Tetragonal GaAlPBi from first principles

This crystal was modelled from GaAlPSb (P-4m2; itself made from AlP by substitution) by replacing Sb by Bi.

r2SCAN: meta-GGA DFT (VASP), gave the structure
HSE06: hybrid DFT (VASP), at the r2SCAN geometry

Computing times, on virtual CPUs of a shared Intel Xeon server
Method | k-points | One run
r2SCAN (VASP) | 7×7×2 | not given
r2SCAN+D3(BJ) (GPAW) | 7×7×2 | 5.1 min on 2 CPUs
mBEEF (VASP) | 7×7×2 | not given
PBE0-1/3 (VASP) | 4×4×1 | not given
HSE06 (VASP) | 10×10×4 | not given
One run is the wall time to compute the 8-atom cell from scratch, at fixed geometry with those k-points, plus any analysis of its bands, orbitals and charges, which differs between methods. HSE06 (VASP) takes its exact exchange from every second k-point along each axis.

Spin-orbit coupling is left out of the properties listed below, though the crystal holds Bi. The formation energy's elemental references include orthorhombic P. The thermal expansion is from quasi-harmonic theory to first order, for the perfect crystal. Against 74 measured crystals, r2SCAN's mean coefficient was typically 10% off, and one time in ten 30% or more. PBEsol's was no worse, at 9% and 21%. The phonons were computed in supercells, with k-meshes of their own. The learned potential's expansion is only a rough guide: typically 10% off PBEsol's, and at times a third or more.

data_GaAlPBi
_symmetry_space_group_name_H-M 'P-4m2'
_symmetry_Int_Tables_number 115
_cell_length_a 4.154
_cell_length_b 4.154
_cell_length_c 11.874
_cell_angle_alpha 90
_cell_angle_beta 90
_cell_angle_gamma 90
loop_
_atom_site_label
_atom_site_fract_x
_atom_site_fract_y
_atom_site_fract_z
Al1 0 0.5 0.108
P1 0.5 0.5 0.5
P2 0.5 0.5 0
Ga1 0.5 0 0.3916
Bi1 0 0 0.2503

Band gap (eV): r2SCAN gives 0.10, HSE06 gives 0.36
Formation energy (eV/atom): r2SCAN gives −0.198
Volume per atom (Å³): r2SCAN gives 25.62
Mean linear thermal expansion coefficient at 300 K (10⁻⁶/K): r2SCAN gives 6.07

The r2SCAN gap is so narrow that the bands may be crossed or inverted. PBE0-1/3 typically makes a semiconductor's gap 1.1 eV too wide. The hybrid PBE0-1/3 in the program VASP disagrees on the band gap, giving 1.40 eV. The machine-learned potential PET-OMAD-S disagrees on the mean linear thermal expansion coefficient at 300 K, giving 7.88 × 10⁻⁶/K.

At 0 K, r2SCAN finds no imaginary vibration at the zone centre.